Relaxed structures from a DFT study of H on O's site in Si2ON2 (Cmc21)

They can include metastable forms and reference structures, such as a clean host or a free molecule. Learned potentials proposed many of the starting structures, and made any amorphous part.

A periodic cell (HN32O15Si32, net moment 1 μB), relaxed in HSE06:
80
Lattice="8.8846 -5.5009 0 -8.8846 -5.5009 0 0 -5.5009 -9.712" pbc="T T T"
H -0.002 -15.381 -9.544
O -4.464 -12.543 -9.518
O 4.465 -12.538 -9.523
O -0.001 -9.855 -9.462
N -2.615 -14.419 -8.954
N 2.62 -14.418 -8.955
N -6.922 -11.685 -8.953
N -1.952 -11.686 -8.962
N 1.952 -11.685 -8.962
N 6.922 -11.686 -8.953
N -2.506 -8.935 -8.961
N 2.503 -8.934 -8.961
Si -1.571 -11.832 -7.291
Si 1.57 -11.832 -7.291
Si -5.971 -9.064 -7.272
Si -2.848 -9.075 -7.28
Si 2.848 -9.074 -7.281
Si 5.972 -9.065 -7.273
Si -1.577 -6.313 -7.291
Si 1.577 -6.312 -7.291
O 0 -12.179 -7.065
O 0 -6.607 -7.054
O -4.411 -9.396 -6.982
O 4.411 -9.396 -6.986
N -2.507 -13.061 -6.531
N 2.507 -13.059 -6.531
N -6.923 -10.304 -6.542
N -1.917 -10.317 -6.536
N 1.917 -10.316 -6.537
N 6.922 -10.306 -6.541
N -2.479 -7.565 -6.531
N 2.48 -7.563 -6.531
Si -1.568 -10.167 -4.859
Si 1.568 -10.166 -4.859
Si -6.015 -7.412 -4.859
Si -2.87 -7.416 -4.864
Si 2.87 -7.415 -4.864
Si 6.015 -7.413 -4.859
Si -1.574 -4.667 -4.87
Si 1.574 -4.665 -4.87
O 0 -9.839 -4.599
O -4.441 -7.096 -4.618
O 4.442 -7.096 -4.619
O 0 -4.354 -4.641
N -1.944 -11.675 -4.107
N 1.944 -11.674 -4.107
N -6.404 -8.92 -4.11
N -2.5 -8.926 -4.112
N 2.5 -8.924 -4.112
N 6.403 -8.921 -4.11
N -1.951 -6.172 -4.108
N 1.951 -6.171 -4.107
Si -2.897 -9.071 -2.446
Si 2.895 -9.069 -2.446
Si -7.307 -6.314 -2.432
Si -1.572 -6.332 -2.437
Si 1.57 -6.331 -2.437
Si 7.307 -6.315 -2.432
Si -2.844 -3.575 -2.439
Si 2.843 -3.575 -2.439
O 0 -12.083 -2.182
O -4.469 -9.374 -2.205
O 4.467 -9.372 -2.204
O -0.001 -6.662 -2.202
N -2.02 -10.331 -1.685
N 2.018 -10.329 -1.685
N -6.426 -7.581 -1.675
N -2.497 -7.572 -1.678
N 2.496 -7.57 -1.678
N 6.427 -7.583 -1.675
N -1.938 -4.824 -1.676
N 1.936 -4.823 -1.676
Si -2.901 -7.403 -0.013
Si 2.902 -7.401 -0.013
Si -7.21 -4.652 -0.001
Si -1.573 -4.675 -0.002
Si 1.571 -4.674 -0.002
Si 7.211 -4.655 -0.002
Si -2.861 -1.924 -0.013
Si 2.86 -1.923 -0.013

A periodic cell (HN32O15Si32, charge -1), relaxed in HSE06:
80
Lattice="8.8846 -5.5009 0 -8.8846 -5.5009 0 0 -5.5009 -9.712" pbc="T T T"
Si -2.798 -12.955 -9.697
Si 2.823 -12.976 -9.687
Si -7.573 -10.258 -9.67
Si 1.588 -10.185 -9.705
Si 2.911 -7.443 -9.689
Si -2.85 -7.341 -9.694
O 0.013 -9.854 -9.505
O -4.39 -12.699 -9.433
O 4.411 -12.69 -9.448
N -1.951 -11.647 -8.953
N 6.991 -11.606 -9
N -2.465 -8.887 -8.961
N 2.301 -14.461 -8.948
N -2.333 -14.421 -8.922
N -6.901 -11.72 -8.927
N 1.944 -11.692 -8.94
N 2.507 -8.954 -8.94
Si -1.595 -11.814 -7.281
Si 1.568 -11.845 -7.272
Si -6.072 -9.109 -7.31
Si -2.888 -9.052 -7.308
Si 2.906 -9.108 -7.276
Si 6.073 -9.096 -7.304
Si 1.581 -6.374 -7.27
Si -1.562 -6.311 -7.346
O -4.476 -9.376 -7.137
O 4.486 -9.412 -7.078
O -0.015 -12.107 -7.029
O 0.005 -6.67 -7.035
N -2.491 -13.076 -6.521
N 2.451 -13.114 -6.512
N -6.93 -10.363 -6.503
N 1.996 -10.355 -6.507
N -1.996 -10.312 -6.526
N 6.974 -10.325 -6.512
N 2.502 -7.613 -6.501
N -2.499 -7.55 -6.545
Si -1.587 -10.176 -4.859
Si -6.018 -7.447 -4.851
Si -2.864 -7.419 -4.872
Si 6.017 -7.431 -4.852
Si 1.577 -10.203 -4.844
Si 2.867 -7.458 -4.829
Si -1.568 -4.673 -4.843
Si 1.581 -4.696 -4.835
O -0.001 -9.884 -4.658
O -4.445 -7.115 -4.641
O 4.439 -7.132 -4.601
O 0.011 -4.362 -4.587
N -1.957 -11.683 -4.099
N 1.953 -11.707 -4.078
N -6.367 -8.957 -4.083
N 2.472 -8.957 -4.067
N -2.481 -8.918 -4.104
N 6.382 -8.935 -4.084
N -1.963 -6.175 -4.095
N 1.954 -6.204 -4.081
Si -2.804 -9.092 -2.414
Si 2.811 -9.121 -2.382
Si -7.323 -6.371 -2.406
Si -1.594 -6.307 -2.422
Si 1.573 -6.337 -2.41
Si 7.32 -6.332 -2.418
Si -2.911 -3.561 -2.41
Si 2.924 -3.599 -2.412
O -4.388 -9.433 -2.187
O 4.4 -9.42 -2.172
O -0.011 -6.576 -2.2
O -0.003 -1.265 -2.214
N -1.819 -10.305 -1.705
N -6.347 -7.588 -1.657
N -2.515 -7.551 -1.683
N 2.458 -7.599 -1.651
N 6.339 -7.543 -1.675
N -1.975 -4.801 -1.665
N 1.997 -4.84 -1.656
N 1.853 -10.351 -1.64
H -0.433 -8.63 -0.617
Si -1.127 -9.921 -0.096
Si -1.575 -4.641 0

A periodic cell (HN32O15Si32, charge -2, net moment 1 μB), relaxed in HSE06:
80
Lattice="8.8846 -5.5009 0 -8.8846 -5.5009 0 0 -5.5009 -9.712" pbc="T T T"
Si -2.827 -12.966 -9.692
Si 2.825 -13.002 -9.699
Si -7.68 -10.275 -9.674
Si -1.574 -10.153 -9.705
Si 1.595 -10.194 -9.708
Si 2.885 -7.43 -9.696
Si -2.844 -7.346 -9.689
O 4.414 -12.693 -9.46
O 0.016 -9.871 -9.495
O -4.418 -12.655 -9.449
N 2.31 -14.48 -8.973
N -1.962 -11.656 -8.951
N 1.95 -11.703 -8.95
N 6.998 -11.635 -8.98
N -2.467 -8.899 -8.958
N -2.414 -14.439 -8.94
N -6.949 -11.738 -8.933
N 2.513 -8.959 -8.95
Si -1.599 -11.816 -7.282
Si 1.568 -11.848 -7.284
Si -6.086 -9.119 -7.337
Si 2.896 -9.094 -7.28
Si 6.059 -9.093 -7.312
Si -2.893 -9.047 -7.304
Si 1.547 -6.352 -7.282
Si -1.548 -6.296 -7.334
O -4.482 -9.366 -7.141
O 4.471 -9.394 -7.051
O -0.016 -12.09 -7.033
O -0.006 -6.703 -6.952
N -2.485 -13.076 -6.514
N 2.447 -13.119 -6.525
N -6.905 -10.372 -6.492
N 1.991 -10.353 -6.523
N -2.003 -10.312 -6.522
N 6.932 -10.329 -6.494
N 2.488 -7.601 -6.514
N -2.499 -7.549 -6.54
Si -1.588 -10.17 -4.855
Si 1.585 -10.202 -4.855
Si -6.022 -7.453 -4.864
Si -2.863 -7.42 -4.869
Si 2.868 -7.456 -4.848
Si 6.025 -7.422 -4.847
Si -1.573 -4.672 -4.843
Si 1.587 -4.701 -4.841
O 0.004 -9.883 -4.669
O -4.448 -7.125 -4.647
O 4.442 -7.131 -4.613
O 0.012 -4.376 -4.597
N -1.966 -11.667 -4.09
N 1.961 -11.708 -4.101
N -6.372 -8.958 -4.086
N 2.487 -8.956 -4.085
N -2.475 -8.912 -4.093
N 6.406 -8.921 -4.078
N -1.97 -6.171 -4.086
N 1.96 -6.207 -4.083
Si -2.798 -9.096 -2.394
Si 2.834 -9.131 -2.395
Si -7.312 -6.35 -2.417
Si -1.594 -6.311 -2.415
Si 1.579 -6.345 -2.414
Si 7.337 -6.299 -2.402
Si 2.916 -3.595 -2.414
Si -2.88 -3.544 -2.405
O 0.009 -12.271 -2.285
O -4.394 -9.421 -2.193
O 4.433 -9.391 -2.189
O -0.008 -6.585 -2.208
N 1.914 -10.359 -1.663
N -1.818 -10.287 -1.679
N -6.363 -7.592 -1.664
N 2.473 -7.601 -1.669
N -2.519 -7.545 -1.676
N 6.37 -7.533 -1.665
N -1.958 -4.797 -1.662
N 1.992 -4.843 -1.663
H -0.375 -8.618 -0.505
Si -1.053 -9.949 -0.01

A periodic cell (HN32O15Si32, charge -3), relaxed in HSE06:
80
Lattice="8.8846 -5.5009 0 -8.8846 -5.5009 0 0 -5.5009 -9.712" pbc="T T T"
Si -2.857 -7.374 -9.694
O -4.441 -12.691 -9.463
O 4.396 -12.653 -9.515
O -0.023 -9.883 -9.513
Si -0.514 -14.395 -9.383
N 2.468 -14.498 -8.989
N -2.34 -14.396 -8.969
N -6.956 -11.737 -8.97
N 1.936 -11.707 -8.966
N -2.57 -8.972 -8.979
N 2.472 -8.969 -8.976
N -2.011 -11.653 -8.948
N -1.924 -6.28 -8.946
H -0.068 -14.341 -7.929
Si 6.096 -9.113 -7.362
Si -1.588 -6.345 -7.368
Si -1.621 -11.815 -7.284
Si 1.55 -11.839 -7.301
Si -6.062 -9.113 -7.326
Si -2.902 -9.067 -7.299
Si 2.907 -9.106 -7.317
Si 1.543 -6.369 -7.306
O 4.487 -9.382 -7.148
O -0.027 -11.975 -7.002
O -4.486 -9.361 -7.048
O -0.007 -6.665 -6.973
N -2.465 -13.108 -6.531
N 2.409 -13.12 -6.54
N -6.909 -10.38 -6.528
N 2.023 -10.358 -6.532
N 6.909 -10.362 -6.518
N -2.041 -10.333 -6.513
N -2.492 -7.591 -6.522
N 2.489 -7.615 -6.542
Si 1.554 -10.204 -4.88
Si -6.049 -7.456 -4.88
Si 2.872 -7.47 -4.873
Si 6.044 -7.454 -4.869
Si -2.895 -7.444 -4.88
Si -1.595 -4.706 -4.875
Si 1.572 -4.716 -4.873
Si -1.62 -10.191 -4.839
O -0.018 -9.86 -4.712
O 4.447 -7.164 -4.651
O -4.483 -7.105 -4.673
O -0.003 -4.409 -4.631
N -1.931 -11.728 -4.128
N 1.92 -11.714 -4.118
N -6.398 -8.966 -4.108
N 2.468 -8.966 -4.105
N 6.394 -8.956 -4.099
N -2.543 -8.93 -4.125
N -2.002 -6.189 -4.106
N 1.97 -6.215 -4.111
Si -2.794 -9.131 -2.407
Si 2.823 -9.134 -2.42
Si -7.348 -6.38 -2.437
Si 1.555 -6.358 -2.446
Si -1.626 -6.324 -2.44
Si 7.316 -6.271 -2.391
Si 2.907 -3.614 -2.435
Si -2.889 -3.549 -2.424
O -0.031 -6.59 -2.282
O -4.417 -9.433 -2.199
O 4.413 -9.415 -2.223
O -0.006 -1.295 -2.24
N -1.765 -10.252 -1.831
N 1.909 -10.384 -1.684
N -6.377 -7.607 -1.691
N 2.449 -7.611 -1.693
N 6.349 -7.551 -1.688
N -2.567 -7.537 -1.709
N 1.96 -4.855 -1.686
N -1.978 -4.812 -1.681
Si -2.843 -7.463 -0.01
Si 2.832 -7.486 -0.013
Si -7.536 -4.707 0
Si -1.623 -4.669 -0.004
Si 1.552 -4.707 -0.018
Si 2.867 -1.95 -0.012

A periodic cell (HN32O15Si32, charge +1), relaxed in DD-RSH-CAM:
80
Lattice="8.8846 -5.5009 0 -8.8846 -5.5009 0 0 -5.5009 -9.712" pbc="T T T"
H -0.002 -15.542 -9.587
O -4.43 -12.706 -9.493
O 4.431 -12.699 -9.502
O -0.002 -9.907 -9.522
N -2.391 -14.4 -8.934
N 2.392 -14.395 -8.932
N -6.892 -11.671 -8.946
N -1.981 -11.659 -8.946
N 1.981 -11.656 -8.944
N 6.895 -11.677 -8.945
N -2.455 -8.919 -8.945
N 2.449 -8.916 -8.945
Si -1.578 -11.804 -7.283
Si 1.576 -11.8 -7.281
Si -6.038 -9.053 -7.266
Si -2.876 -9.068 -7.289
Si 2.875 -9.064 -7.289
Si 6.038 -9.057 -7.267
Si -1.582 -6.32 -7.269
Si 1.583 -6.317 -7.269
O -0.001 -12.053 -7.083
O -4.46 -9.322 -7.129
O 4.459 -9.322 -7.132
O 0.001 -6.574 -7.122
N -2.453 -13.069 -6.514
N 2.453 -13.064 -6.514
N -6.917 -10.318 -6.517
N -1.998 -10.321 -6.513
N 1.997 -10.317 -6.514
N 6.915 -10.323 -6.516
N -2.473 -7.573 -6.522
N 2.475 -7.568 -6.521
Si -1.577 -10.17 -4.859
Si 1.577 -10.167 -4.86
Si -6.019 -7.417 -4.855
Si -2.869 -7.419 -4.858
Si 2.869 -7.414 -4.856
Si 6.019 -7.42 -4.855
Si -1.575 -4.67 -4.849
Si 1.573 -4.667 -4.849
O 0 -9.911 -4.663
O -4.443 -7.16 -4.653
O 4.444 -7.158 -4.652
O -0.001 -4.406 -4.641
N -1.977 -11.664 -4.089
N 1.98 -11.659 -4.089
N -6.419 -8.911 -4.092
N -2.46 -8.911 -4.093
N 2.458 -8.907 -4.093
N 6.416 -8.915 -4.091
N -1.981 -6.164 -4.093
N 1.98 -6.16 -4.092
Si -2.87 -9.044 -2.443
Si 2.868 -9.041 -2.443
Si -7.309 -6.326 -2.44
Si -1.575 -6.305 -2.434
Si 1.573 -6.303 -2.433
Si 7.311 -6.328 -2.439
Si -2.872 -3.567 -2.433
Si 2.87 -3.564 -2.433
O 0.002 -12.063 -2.2
O -4.437 -9.326 -2.217
O 4.433 -9.323 -2.216
O -0.001 -6.567 -2.224
N -1.972 -10.316 -1.671
N 1.97 -10.314 -1.67
N -6.411 -7.565 -1.663
N -2.456 -7.568 -1.664
N 2.454 -7.565 -1.663
N 6.416 -7.57 -1.666
N -1.989 -4.82 -1.663
N 1.984 -4.816 -1.664
Si -2.847 -7.408 -0.007
Si 2.848 -7.403 -0.007
Si -7.17 -4.704 -0.016
Si -1.575 -4.671 -0.005
Si 1.571 -4.669 -0.005
Si 7.174 -4.709 -0.017
Si -2.879 -1.953 -0.009
Si 2.88 -1.951 -0.006

A periodic cell (HN32O15Si32, net moment 1 μB), relaxed in DD-RSH-CAM:
80
Lattice="8.8846 -5.5009 0 -8.8846 -5.5009 0 0 -5.5009 -9.712" pbc="T T T"
Si -7.193 -10.163 -9.707
Si 7.194 -10.165 -9.708
H -0.003 -15.429 -9.567
O -4.464 -12.62 -9.556
O 4.464 -12.616 -9.56
O -0.001 -9.928 -9.501
N -2.584 -14.412 -8.939
N 2.588 -14.411 -8.939
N -6.871 -11.677 -8.94
N -1.989 -11.679 -8.948
N 1.988 -11.678 -8.948
N 6.871 -11.679 -8.939
N -2.467 -8.932 -8.946
N 2.464 -8.931 -8.946
Si -1.575 -11.823 -7.288
Si 1.575 -11.822 -7.288
Si -5.975 -9.054 -7.267
Si -2.841 -9.063 -7.276
Si 2.84 -9.062 -7.276
Si 5.975 -9.055 -7.267
Si -1.583 -6.3 -7.291
Si 1.583 -6.299 -7.291
O 0 -12.106 -7.099
O 0 -6.53 -7.103
O -4.409 -9.324 -7.02
O 4.408 -9.324 -7.023
N -2.471 -13.068 -6.517
N 2.471 -13.067 -6.516
N -6.884 -10.313 -6.525
N -1.955 -10.325 -6.521
N 1.955 -10.324 -6.521
N 6.883 -10.314 -6.525
N -2.437 -7.57 -6.515
N 2.438 -7.569 -6.516
Si -1.573 -10.178 -4.855
Si 1.573 -10.177 -4.855
Si -6.02 -7.424 -4.855
Si -2.865 -7.427 -4.861
Si 2.865 -7.426 -4.861
Si 6.02 -7.425 -4.855
Si -1.579 -4.677 -4.867
Si 1.578 -4.676 -4.867
O -4.442 -7.168 -4.656
O 4.442 -7.168 -4.656
O 0 -4.427 -4.678
O 0 -9.911 -4.637
N -1.98 -11.67 -4.093
N 1.98 -11.669 -4.093
N -6.442 -8.914 -4.094
N -2.465 -8.92 -4.097
N 2.464 -8.918 -4.097
N 6.441 -8.915 -4.094
N -1.987 -6.166 -4.093
N 1.987 -6.165 -4.093
Si -2.895 -9.061 -2.443
Si 2.894 -9.059 -2.443
Si -7.301 -6.301 -2.429
Si -1.577 -6.324 -2.434
Si 1.576 -6.323 -2.434
Si 7.301 -6.302 -2.429
Si -2.837 -3.563 -2.434
Si 2.836 -3.562 -2.433
O 0 -12.002 -2.217
O -4.472 -9.298 -2.242
O 4.47 -9.297 -2.241
O -0.001 -6.591 -2.239
N -2.069 -10.341 -1.668
N 2.068 -10.34 -1.668
N -6.466 -7.586 -1.659
N -2.462 -7.58 -1.665
N 2.461 -7.579 -1.664
N 6.467 -7.587 -1.659
N -1.975 -4.832 -1.663
N 1.973 -4.831 -1.663
Si -2.896 -7.414 -0.01
Si 2.897 -7.413 -0.01
Si -1.577 -4.688 -0.001
Si 1.576 -4.687 0
Si -2.857 -1.94 -0.009
Si 2.856 -1.94 -0.008

A periodic cell (HN32O15Si32, charge -1), relaxed in DD-RSH-CAM:
80
Lattice="8.8846 -5.5009 0 -8.8846 -5.5009 0 0 -5.5009 -9.712" pbc="T T T"
Si -2.811 -12.961 -9.693
Si 2.836 -12.981 -9.689
Si -7.534 -10.254 -9.663
Si -1.58 -10.16 -9.708
Si 1.588 -10.2 -9.699
Si 2.898 -7.454 -9.685
Si -2.843 -7.359 -9.692
O -4.403 -12.753 -9.472
O 4.423 -12.735 -9.486
O 0.009 -9.931 -9.536
N 6.968 -11.615 -8.983
N 2.324 -14.455 -8.932
N -2.329 -14.416 -8.915
N -6.873 -11.711 -8.916
N 1.983 -11.692 -8.927
N -1.989 -11.648 -8.94
N -2.434 -8.89 -8.946
N 2.467 -8.95 -8.925
Si -1.596 -11.811 -7.279
Si 1.573 -11.836 -7.27
Si -6.059 -9.097 -7.297
Si 2.895 -9.098 -7.271
Si 6.066 -9.083 -7.303
Si -2.877 -9.049 -7.301
Si 1.587 -6.358 -7.268
Si -1.563 -6.301 -7.337
O -0.011 -12.047 -7.07
O -4.466 -9.313 -7.148
O 4.477 -9.343 -7.108
O 0.01 -6.597 -7.061
N -2.457 -13.083 -6.505
N 2.424 -13.114 -6.499
N -6.889 -10.366 -6.491
N 2.022 -10.36 -6.493
N -2.019 -10.322 -6.513
N 6.928 -10.329 -6.504
N -2.462 -7.561 -6.532
N 2.465 -7.617 -6.489
Si -1.589 -10.19 -4.856
Si -2.857 -7.43 -4.868
Si 1.581 -10.211 -4.84
Si -6.02 -7.458 -4.846
Si 2.861 -7.466 -4.828
Si 6.02 -7.442 -4.848
Si -1.574 -4.686 -4.846
Si 1.585 -4.704 -4.835
O -0.001 -9.957 -4.685
O -4.442 -7.188 -4.674
O 4.438 -7.202 -4.637
O 0.008 -4.431 -4.63
N -1.993 -11.679 -4.084
N 1.992 -11.7 -4.066
N -6.407 -8.949 -4.068
N -2.445 -8.914 -4.095
N 2.437 -8.949 -4.055
N 6.419 -8.931 -4.073
N -1.994 -6.17 -4.082
N 1.987 -6.197 -4.068
Si -2.811 -9.081 -2.417
Si 2.814 -9.107 -2.382
Si -7.317 -6.356 -2.405
Si -1.597 -6.305 -2.418
Si 1.573 -6.329 -2.408
Si 7.312 -6.321 -2.414
Si -2.901 -3.557 -2.409
Si 2.909 -3.591 -2.408
O -0.001 -12.19 -2.246
O -4.399 -9.367 -2.226
O 4.404 -9.356 -2.212
O -0.011 -6.524 -2.234
N -1.87 -10.311 -1.689
N -2.493 -7.556 -1.67
N 6.381 -7.558 -1.662
N -2.005 -4.813 -1.652
N 1.894 -10.353 -1.627
N -6.388 -7.596 -1.642
N 2.432 -7.599 -1.641
N 2.019 -4.847 -1.642
H -0.454 -8.643 -0.626
Si -1.15 -9.932 -0.098

A periodic cell (HN32O15Si32, charge -2, net moment 1 μB), relaxed in DD-RSH-CAM:
80
Lattice="8.8846 -5.5009 0 -8.8846 -5.5009 0 0 -5.5009 -9.712" pbc="T T T"
Si -1.056 -15.45 -9.71
Si -2.841 -12.967 -9.687
Si 2.833 -13.009 -9.699
Si -7.655 -10.277 -9.682
Si -1.581 -10.168 -9.7
Si 1.595 -10.208 -9.703
Si -2.838 -7.361 -9.684
Si 2.87 -7.438 -9.692
O -4.433 -12.703 -9.488
O 4.423 -12.741 -9.499
O 0.012 -9.943 -9.529
N 2.319 -14.478 -8.962
N 6.971 -11.64 -8.962
N -2.41 -14.426 -8.931
N -6.925 -11.727 -8.919
N -2 -11.653 -8.936
N 1.987 -11.703 -8.939
N 2.473 -8.954 -8.936
N -2.439 -8.901 -8.942
Si -1.601 -11.812 -7.278
Si 1.572 -11.841 -7.283
Si -6.08 -9.11 -7.33
Si 2.887 -9.087 -7.277
Si 6.055 -9.08 -7.31
Si -2.887 -9.045 -7.297
Si -1.555 -6.289 -7.326
Si 1.553 -6.344 -7.277
O -4.477 -9.308 -7.158
O -0.014 -12.03 -7.075
O 4.464 -9.326 -7.081
O -0.004 -6.641 -6.979
N -2.451 -13.081 -6.499
N 2.419 -13.122 -6.514
N -6.874 -10.374 -6.485
N 2.018 -10.361 -6.51
N -2.028 -10.321 -6.507
N 6.891 -10.333 -6.486
N -2.467 -7.562 -6.524
N 2.455 -7.608 -6.501
Si 1.588 -10.213 -4.852
Si -6.023 -7.465 -4.862
Si -2.856 -7.433 -4.863
Si -1.59 -10.183 -4.849
Si 2.864 -7.465 -4.846
Si 6.029 -7.431 -4.842
Si -1.578 -4.684 -4.846
Si 1.588 -4.71 -4.842
O 0.003 -9.956 -4.696
O -4.444 -7.2 -4.678
O 4.442 -7.2 -4.649
O 0.009 -4.442 -4.638
N -2.003 -11.662 -4.072
N 2.001 -11.702 -4.091
N -6.409 -8.953 -4.073
N -2.437 -8.908 -4.079
N 2.453 -8.95 -4.076
N 6.442 -8.916 -4.066
N -2.001 -6.166 -4.073
N 1.992 -6.2 -4.073
Si -2.797 -9.087 -2.39
Si 2.837 -9.118 -2.397
Si -7.306 -6.339 -2.418
Si -1.596 -6.306 -2.411
Si 1.581 -6.337 -2.413
Si 7.332 -6.287 -2.394
Si 2.908 -3.587 -2.411
Si -2.871 -3.538 -2.404
O 0.011 -12.198 -2.326
O -4.398 -9.356 -2.229
O 4.436 -9.324 -2.231
O -0.007 -6.529 -2.243
N 1.955 -10.363 -1.656
N -1.849 -10.29 -1.657
N -6.402 -7.601 -1.651
N 2.446 -7.603 -1.659
N -2.494 -7.548 -1.662
N 6.41 -7.546 -1.65
N 2.019 -4.851 -1.649
N -1.99 -4.807 -1.648
H -0.382 -8.617 -0.51

A periodic cell (HN32O15Si32, charge -3), relaxed in DD-RSH-CAM:
80
Lattice="8.8846 -5.5009 0 -8.8846 -5.5009 0 0 -5.5009 -9.712" pbc="T T T"
Si -7.502 -10.204 -9.705
Si -2.855 -7.394 -9.694
O 4.404 -12.714 -9.56
O -4.444 -12.748 -9.504
O -0.024 -9.952 -9.547
Si -0.491 -14.389 -9.339
N 2.469 -14.488 -8.974
N -6.918 -11.724 -8.959
N 1.976 -11.702 -8.955
N -2.532 -8.974 -8.966
N 2.437 -8.963 -8.962
N -2.316 -14.374 -8.943
N -2.041 -11.653 -8.941
N -1.984 -6.285 -8.915
H -0.052 -14.377 -7.871
Si 6.086 -9.1 -7.353
Si -1.596 -6.337 -7.359
Si -1.622 -11.815 -7.287
Si 1.552 -11.833 -7.302
Si -6.051 -9.098 -7.317
Si -2.888 -9.062 -7.295
Si 2.896 -9.097 -7.312
Si 1.55 -6.353 -7.306
O 4.476 -9.318 -7.171
O -0.026 -11.936 -7.056
O -4.475 -9.297 -7.072
O -0.004 -6.597 -7.013
N -2.441 -13.11 -6.518
N 2.389 -13.118 -6.527
N -6.872 -10.38 -6.519
N 2.038 -10.362 -6.521
N 6.87 -10.364 -6.509
N -2.058 -10.344 -6.507
N -2.451 -7.603 -6.504
N 2.454 -7.618 -6.53
Si 1.555 -10.212 -4.876
Si -6.051 -7.462 -4.877
Si -2.888 -7.454 -4.878
Si 2.865 -7.476 -4.871
Si 6.042 -7.466 -4.867
Si -1.6 -4.716 -4.877
Si 1.572 -4.721 -4.875
Si -1.623 -10.205 -4.84
O -0.02 -9.931 -4.73
O -4.48 -7.172 -4.702
O 4.443 -7.231 -4.683
O -0.006 -4.471 -4.67
N -1.965 -11.728 -4.123
N 1.959 -11.704 -4.103
N -6.439 -8.956 -4.098
N 2.433 -8.958 -4.095
N 6.424 -8.955 -4.091
N -2.51 -8.927 -4.122
N -2.028 -6.185 -4.096
N 1.995 -6.207 -4.101
Si -2.81 -9.123 -2.418
Si 2.828 -9.119 -2.422
Si -7.343 -6.362 -2.433
Si -1.625 -6.325 -2.439
Si 1.554 -6.349 -2.444
Si 7.302 -6.269 -2.397
Si -2.881 -3.55 -2.425
Si 2.887 -3.599 -2.435
O -0.006 -12.218 -2.272
O 4.416 -9.356 -2.263
O -0.03 -6.54 -2.312
O -4.435 -9.36 -2.245
N -1.841 -10.273 -1.831
N 1.95 -10.381 -1.67
N -6.419 -7.61 -1.673
N 2.424 -7.612 -1.684
N 6.39 -7.573 -1.675
N -2.538 -7.547 -1.697
N 1.981 -4.859 -1.675
N -2.006 -4.827 -1.671
Si -2.846 -7.471 -0.007
Si 2.839 -7.491 -0.014
Si -1.624 -4.687 -0.004
Si 1.555 -4.719 -0.015
Si 2.863 -1.96 -0.007
